Relaxed structures: Pb3SnSe3Te

One point defect at a time was put into Pb3SnSe3Te: Se vacancy (next to 4 Pb and 2 Sn); Te vacancy. The perfect cell has 32 atoms. Its lattice was held, and the atoms relaxed.

A neutral Se vacancy (next to 4 Pb and 2 Sn) in Pb3SnSe3Te (Amm2), 32-atom cell, relaxed in r2SCAN:
{"group": "Amm2", "cell": {"a": 12.465, "b": 8.802, "c": 17.716}, "sites": [["Pb", "4c", 0.239, 0, 0.6286], ["Pb", "4c", 0.2435, 0, 0.1239], ["Pb", "4c", 0.2555, 0, 0.376], ["Pb", "4c", 0.2569, 0, 0.8751], ["Pb", "4d", 0, 0.2392, 0.738], ["Pb", "4e", 0.5, 0.2497, 0.9943], ["Se", "2a", 0, 0, 0.1276], ["Se", "2b", 0.5, 0, 0.3728], ["Se", "2b", 0.5, 0, 0.8723], ["Se", "8f", 0.2468, 0.2488, 0.5006], ["Se", "8f", 0.2521, 0.2485, 0.7503], ["Sn", "4d", 0, 0.2448, 0.5028], ["Sn", "4e", 0.5, 0.2491, 0.2545], ["Te", "2a", 0, 0, 0.3744], ["Te", "2a", 0, 0, 0.886], ["Te", "2b", 0.5, 0, 0.128], ["Te", "2b", 0.5, 0, 0.6275]]}

A neutral Se vacancy (next to 4 Pb and 2 Sn) in Pb3SnSe3Te (Amm2), 32-atom cell, relaxed in PBEsol:
{"group": "Amm2", "cell": {"a": 12.311, "b": 8.69, "c": 17.382}, "sites": [["Pb", "4c", 0.2378, 0, 0.6266], ["Pb", "4c", 0.2441, 0, 0.1251], ["Pb", "4c", 0.2556, 0, 0.3756], ["Pb", "4c", 0.2565, 0, 0.8753], ["Pb", "4d", 0, 0.239, 0.7399], ["Pb", "4e", 0.5, 0.2495, 0.9944], ["Se", "2a", 0, 0, 0.123], ["Se", "2b", 0.5, 0, 0.3722], ["Se", "2b", 0.5, 0, 0.8711], ["Se", "8f", 0.2462, 0.2489, 0.5007], ["Se", "8f", 0.2521, 0.2489, 0.7503], ["Sn", "4d", 0, 0.2439, 0.5064], ["Sn", "4e", 0.5, 0.2493, 0.2555], ["Te", "2a", 0, 0, 0.3715], ["Te", "2a", 0, 0, 0.8842], ["Te", "2b", 0.5, 0, 0.1275], ["Te", "2b", 0.5, 0, 0.6271]]}

A neutral Te vacancy in Pb3SnSe3Te (Amm2), 32-atom cell, relaxed in r2SCAN:
{"group": "Amm2", "cell": {"a": 12.465, "b": 8.802, "c": 17.716}, "sites": [["Pb", "4c", 0.2422, 0, 0.1204], ["Pb", "4c", 0.2456, 0, 0.8665], ["Pb", "4c", 0.2464, 0, 0.6186], ["Pb", "4c", 0.2552, 0, 0.371], ["Pb", "4d", 0, 0.2235, 0.757], ["Pb", "4e", 0.5, 0.2482, 0.9959], ["Se", "2a", 0, 0, 0.1202], ["Se", "2a", 0, 0, 0.6103], ["Se", "2b", 0.5, 0, 0.3736], ["Se", "2b", 0.5, 0, 0.8744], ["Se", "8f", 0.2466, 0.2498, 0.0033], ["Se", "8f", 0.2522, 0.2479, 0.7537], ["Sn", "4d", 0, 0.2465, 0.0072], ["Sn", "4e", 0.5, 0.2496, 0.7566], ["Te", "2a", 0, 0, 0.3705], ["Te", "2b", 0.5, 0, 0.1291], ["Te", "2b", 0.5, 0, 0.6298]]}

A neutral Te vacancy in Pb3SnSe3Te (Amm2), 32-atom cell, relaxed in PBEsol:
{"group": "Amm2", "cell": {"a": 12.311, "b": 8.69, "c": 17.382}, "sites": [["Pb", "4c", 0.2439, 0, 0.1252], ["Pb", "4c", 0.2454, 0, 0.6235], ["Pb", "4c", 0.2473, 0, 0.8731], ["Pb", "4c", 0.2562, 0, 0.3747], ["Pb", "4d", 0, 0.2367, 0.7504], ["Pb", "4e", 0.5, 0.2496, 0.995], ["Se", "2a", 0, 0, 0.132], ["Se", "2a", 0, 0, 0.6107], ["Se", "2b", 0.5, 0, 0.3719], ["Se", "2b", 0.5, 0, 0.8725], ["Se", "8f", 0.246, 0.2493, 0], ["Se", "8f", 0.252, 0.2492, 0.7505], ["Sn", "4d", 0, 0.2428, 0.0034], ["Sn", "4e", 0.5, 0.2498, 0.2556], ["Te", "2a", 0, 0, 0.3758], ["Te", "2b", 0.5, 0, 0.1274], ["Te", "2b", 0.5, 0, 0.628]]}
